Relaxed structures: Mg4La2IrCu

One point defect at a time was put into Mg4La2IrCu: Mg vacancy (next to 1 Cu, 2 Ir, 5 La and 4 Mg); Mg vacancy (next to 2 Cu, 1 Ir, 5 La and 4 Mg). The perfect cell has 24 atoms. Its lattice was held, and the atoms relaxed.

Mg4La2IrCu (Amm2), relaxed in r2SCAN:
{"group": "Amm2", "cell": {"a": 8.336, "b": 4.296, "c": 10.313}, "sites": [["Cu", "2b", 0.5, 0, 0.1657], ["Ir", "2a", 0, 0, 0.7133], ["La", "2a", 0, 0, 0.9977], ["La", "2b", 0.5, 0, 0.8781], ["Mg", "4c", 0.1923, 0, 0.2797], ["Mg", "4c", 0.3017, 0, 0.5916]]}

Mg4La2IrCu (Amm2), relaxed in PBEsol:
{"group": "Amm2", "cell": {"a": 8.315, "b": 4.224, "c": 10.208}, "sites": [["Cu", "2b", 0.5, 0, 0.1657], ["Ir", "2a", 0, 0, 0.7108], ["La", "2a", 0, 0, 0.0002], ["La", "2b", 0.5, 0, 0.8763], ["Mg", "4c", 0.1933, 0, 0.2827], ["Mg", "4c", 0.3021, 0, 0.5895]]}

A neutral Mg vacancy (next to 1 Cu, 2 Ir, 5 La and 4 Mg) in Mg4La2IrCu (Amm2), 24-atom cell, relaxed in r2SCAN:
23
Lattice="0 -6.4439 5.1566 0 -6.4439 -5.1566 8.3359 0 0" pbc="T T T"
La 4.187 -6.444 -3.927
Mg 1.595 -8.568 -2.893
Mg 6.738 -8.557 -2.88
Mg 1.595 -4.319 -2.893
Mg 6.738 -4.331 -2.88
Ir 0.019 -6.444 -2.145
Cu 4.157 -8.592 -1.71
Cu 4.157 -4.295 -1.71
Mg 2.492 -10.793 -1.024
Mg 2.548 -6.444 -1.026
Mg 2.492 -2.094 -1.024
Mg 5.814 -10.702 -0.927
Mg 5.827 -6.444 -0.916
Mg 5.814 -2.186 -0.927
La 0.031 -8.585 0.05
La 0.031 -4.302 0.05
La 4.148 -8.581 1.269
La 4.148 -4.307 1.269
Mg 6.737 -6.444 2.288
Ir 8.265 -8.691 3.055
Ir 8.265 -4.197 3.055
Cu 4.221 -6.444 3.473
La 0.063 -6.444 5.052

A neutral Mg vacancy (next to 1 Cu, 2 Ir, 5 La and 4 Mg) in Mg4La2IrCu (Amm2), 24-atom cell, relaxed in PBEsol:
23
Lattice="0 -6.3353 5.1042 0 -6.3353 -5.1042 8.3153 0 0" pbc="T T T"
La 4.167 -6.335 -3.862
Mg 1.6 -8.427 -2.891
Mg 6.71 -8.42 -2.878
Mg 6.71 -4.251 -2.878
Mg 1.6 -4.244 -2.891
Ir 0.015 -6.335 -2.106
Cu 4.143 -8.456 -1.698
Cu 4.143 -4.215 -1.698
Mg 2.486 -10.637 -1.006
Mg 2.54 -6.335 -0.977
Mg 2.486 -2.033 -1.006
Mg 5.8 -10.523 -0.897
Mg 5.808 -6.335 -0.892
Mg 5.8 -2.148 -0.897
La 0.037 -8.436 0.034
La 0.037 -4.234 0.034
La 4.135 -8.434 1.263
La 4.135 -4.236 1.263
Mg 6.724 -6.335 2.233
Ir 8.254 -8.53 3.032
Ir 8.254 -4.141 3.032
Cu 4.232 -6.335 3.431
La 0.042 -6.335 5.006

A neutral Mg vacancy (next to 2 Cu, 1 Ir, 5 La and 4 Mg) in Mg4La2IrCu (Amm2), 24-atom cell, relaxed in r2SCAN:
23
Lattice="0 -6.4439 5.1566 0 -6.4439 -5.1566 8.3359 0 0" pbc="T T T"
La 8.296 -6.444 -5.084
La 4.145 -6.444 -3.821
Mg 6.728 -8.628 -2.913
Mg 6.728 -4.26 -2.913
Mg 1.636 -8.528 -2.836
Mg 1.636 -4.36 -2.836
Ir 8.249 -6.444 -2.276
Cu 4.215 -8.657 -1.749
Cu 4.215 -4.23 -1.749
Mg 5.828 -6.444 -0.96
Mg 2.523 -10.765 -0.937
Mg 5.828 -10.752 -0.944
Mg 2.523 -2.123 -0.937
Mg 5.828 -2.136 -0.944
La 0.039 -8.558 -0.011
La 0.039 -4.329 -0.011
La 4.118 -8.562 1.219
La 4.118 -4.326 1.219
Mg 6.741 -6.444 2.263
Mg 1.548 -6.444 2.384
Ir 0.017 -8.621 2.964
Ir 0.017 -4.267 2.964
Cu 4.162 -6.444 3.441

A neutral Mg vacancy (next to 2 Cu, 1 Ir, 5 La and 4 Mg) in Mg4La2IrCu (Amm2), 24-atom cell, relaxed in PBEsol:
23
Lattice="0 -6.3353 5.1042 0 -6.3353 -5.1042 8.3153 0 0" pbc="T T T"
La 8.281 -6.335 -5.066
La 4.15 -6.335 -3.785
Mg 6.7 -8.484 -2.911
Mg 6.7 -4.187 -2.911
Mg 1.644 -8.367 -2.826
Mg 1.644 -4.303 -2.826
Ir 8.221 -6.335 -2.215
Cu 4.195 -8.502 -1.729
Cu 4.195 -4.169 -1.729
Mg 2.519 -10.586 -0.905
Mg 5.813 -10.563 -0.915
Mg 5.796 -6.335 -0.925
Mg 2.519 -2.085 -0.905
Mg 5.813 -2.107 -0.915
La 0.045 -8.409 -0.028
La 0.045 -4.262 -0.028
La 4.101 -8.419 1.227
La 4.101 -4.252 1.227
Mg 6.717 -6.335 2.213
Mg 1.563 -6.335 2.308
Ir 0.02 -8.476 2.958
Ir 0.02 -4.195 2.958
Cu 4.157 -6.335 3.406
